Computed properties of V6Al2C (Immm)

The starting structure is a calculated one from the Alexandria database (agm003494813).

How was it computed?
We optimised the atoms and lattice with plane-wave PBEsol, keeping the symmetry. For comparison we relaxed it with the hybrid HSE06 and r2SCAN.

Computing times, on virtual CPUs of a shared AMD EPYC server
Method | k-points | One run
PBEsol | 8×8×8 | 36 s on 1 CPU
r2SCAN | 8×8×8 | 38 s on 1 CPU
HSE06 | 8×8×8 | 68 s on 8 CPUs
One run is the wall time to compute the 9-atom cell from scratch, at fixed geometry with those k-points, plus any analysis of its bands, orbitals and charges, which differs between methods.

The formation energy's elemental references include diamond-cubic C. The resistivity is only the part that phonons cause in a perfect, ordered crystal, by the Boltzmann equation with harmonic phonons and no thermal expansion. In tests, half of 74 compounds measured 1.1 to 2 times r2SCAN's value, or 1.2 to 2.1 times PBEsol's, in part from their defects. A quarter measured more, carbides often several times as much, and a few about a third less than was computed. The mean over directions is the inverse of the mean conductivity, and is near a polycrystal's value. HSE06 tends to make a metal's bands too wide and its moments too large, so a GGA is often nearer to measurement.

Where are the atoms?
The crystal is orthorhombic (Immm). Its primitive cell in extended XYZ format, in Å:
9
Lattice="-2.8182 2.9336 3.4514 2.8182 -2.9336 3.4514 2.8182 2.9336 -3.4514" pbc="T T T"
C 0 0 0
Al 2.818 0 1.826
Al 0 2.934 1.626
V 0 0 1.962
V 0 0 4.941
V 1.454 1.425 0
V 1.364 1.508 3.451
V -1.364 1.508 3.451
V 4.182 1.425 0

What is known of its stability?
At 0 K, PBEsol finds no imaginary vibration in a supercell of 72 atoms. The machine-learned potential PET-OMat-S relaxes the crystal into a higher symmetry, or very nearly so.

What does the calculation predict?
Formation energy (eV/atom): PBEsol gives −0.280, HSE06 gives −0.376, r2SCAN gives −0.327
Volume per atom (Å³): PBEsol gives 12.68, HSE06 gives 12.68, r2SCAN gives 12.90
Resistivity from phonons at 300 K (mean over directions), in μΩ cm: PBEsol gives 56.1
Bulk modulus (GPa): PBEsol gives 195, r2SCAN gives 194

It has no band gap in PBEsol, and the states at the Fermi level are mainly V d. It has none in HSE06 either.